Monoclinic InGaAl4As6 from first principles

InGaAl4As6 was derived from InGaAl4Sb6 (Cm; itself made from AlSb by substitution) by replacing Sb by As.

How was it computed?
Structure relaxed by HSE06 in the program VASP. Relaxed separately: r2SCAN (VASP) and the machine-learned potential PET-OMAD-S.

Computing times, on virtual CPUs of a shared AMD EPYC server
Method | k-points | One run
HSE06 (VASP) | 3×2×3 | not given
r2SCAN (VASP) | 6×4×6 | not given
r2SCAN+D3(BJ) (GPAW) | 6×4×6 | 19 min on 4 CPUs
M06 (VASP) | 3×2×3 | not given
PET-OMAD-S | n/a | under 1 s on 1 CPU
One run is the wall time to compute the 12-atom cell from scratch, at fixed geometry with those k-points, plus any analysis of its bands, orbitals and charges, which differs between methods. Semilocal runs correct the energies, forces and stresses of HSE06 (VASP) for a coarse k-mesh, and a single run's time leaves them out.

The HSE06 k-mesh is coarse, which can put its gap about 0.1 eV off.

Where are the atoms?
The crystal is monoclinic (Cm). Its primitive cell in POSCAR format:
InGaAl4As6
1.0
0 4.062 0
-2.3495 0 6.6388
10.5535 -2.031 -0.0068
Al Ga In As
4 1 1 6
Direct
0.9986 0.9962 0.9971
0.3346 0.0038 0.6692
0.4982 0.5005 0.9964
0.8347 0.499 0.6693
0.6666 0.9999 0.3332
0.1673 0.4998 0.3346
0.4592 0.1272 0.9184
0.7917 0.1247 0.5833
0.1225 0.1089 0.2451
0.9577 0.623 0.9154
0.2985 0.6324 0.597
0.6205 0.6345 0.241

What is known of its stability?
At 0 K, PET-OMAD-S finds no imaginary vibration in a supercell of 24 atoms.

What does the calculation predict?
Band gap (eV): HSE06 gives 1.85, r2SCAN gives 1.43
Formation energy (eV/atom): HSE06 gives −0.554, r2SCAN gives −0.549, PET-OMAD-S gives −0.360
Volume per atom (Å³): HSE06 gives 23.71, r2SCAN gives 23.71, PET-OMAD-S gives 23.70
Bulk modulus (GPa): PET-OMAD-S gives 64

In HSE06 the gap is direct; the valence edge is mainly As p; the conduction edge is mainly As s and Ga s. GAM in the program VASP disagrees on the formation energy, giving 0.051 eV/atom. PBEsol in the program VASP disagrees on the band gap, giving 0.90 eV.